Crystal record: Li2Sb2Se3S (P1)

This crystal was modelled from LiSbS2 (P-3m1; itself made from MnTe by substitution) by relaxing it anew from a structure of space group C2/c, then replacing 75% of the S by Se in an ordered pattern.

Structure relaxed by PBEsol in the program VASP. Relaxed separately: the machine-learned potential PET-OMat-S.

Computing times, on virtual CPUs of a shared server
Method | k-points | One run
PBEsol (VASP) | 5×5×4 | 2.5 min on 1 CPU
HSE06 (VASP) | 3×3×3 | 2.7 min on 4 CPUs
PET-OMat-S | n/a | under 1 s on 1 CPU
One run is the wall time to compute the 8-atom cell from scratch, at fixed geometry with those k-points, plus any analysis of its bands, orbitals and charges, which differs between methods.

The relaxed crystal lies within 0.1 Å of the higher symmetry Cm. In a test of crystals so near a higher symmetry, about one in twenty had stopped over 1 meV per atom short of its minimum. The formation energy's elemental references include the S8 molecule.

Method | Formation energy (eV/atom) | Volume per atom (Å³) | Bulk modulus (GPa)
PBEsol | −0.672 | 21.92 | n/a
PET-OMat-S | −0.643 | 24.06 | 20

It has no band gap in PBEsol.

At 0 K, PET-OMat-S finds a vibration that is very soft or unstable.

Triclinic, P1 (No. 1), with a = 5.554 Å, b = 5.582 Å, c = 6.886 Å, α = 113.9°, β = 113.6°, γ = 90.0°
Li (0.894, 0.640, 0.780), (0.121, 0.372, 0.249)
Se (0.614, 0.373, 0.243), (0.372, 0.621, 0.739), (0.877, 0.127, 0.750)
S (0.102, 0.876, 0.250)
Sb (0.648, 0.872, 0.246), (0.372, 0.119, 0.743)